Relaxed structures: ZrSeTe

Sheets with different numbers of (0001) layers were taken from layered ZrSeTe, stacked as in the bulk. Indices refer to the conventional cell of the ordered crystal (R3m). Each sheet stands free in vacuum, and its atoms and in-plane lattice relaxed.

ZrSeTe (R3m), relaxed in PBE+D3(BJ) (VASP):
{"group": "R3m", "cell": {"a": 3.76, "c": 19.866}, "sites": [["Se", "3a", 0, 0, 0.2473], ["Te", "3a", 0, 0, 0.4258], ["Zr", "3a", 0, 0, 0.6605]]}

A sheet of ZrSeTe (R3m), 1 layer, relaxed in PBE+D3(BJ) (VASP):
3
Lattice="3.7666 0 0 -1.8833 3.2619 0 0 0 16.5411" pbc="T T F"
Te 1.883 1.087 6.489
Zr 0 2.175 8.465
Se 1.883 1.087 10.041

A sheet of ZrSeTe (R3m), 2 layers, relaxed in PBE+D3(BJ) (VASP):
6
Lattice="3.7617 0 0 -1.8808 3.2577 0 0 0 23.139" pbc="T T F"
Te 1.881 1.086 6.446
Zr 0 2.172 8.419
Se 1.881 1.086 9.998
Te 0 2.172 13.133
Zr 0 0 15.104
Se 0 2.172 16.686

A sheet of ZrSeTe (R3m), 3 layers, relaxed in PBE+D3(BJ) (VASP):
9
Lattice="3.7602 0 0 -1.8801 3.2564 0 0 0 29.737" pbc="T T F"
Te 1.88 1.085 6.409
Zr 0 2.171 8.382
Se 1.88 1.085 9.963
Te 0 2.171 13.091
Zr 0 0 15.058
Se 0 2.171 16.641
Te 0 0 19.766
Zr 1.88 1.085 21.738
Se 0 0 23.32
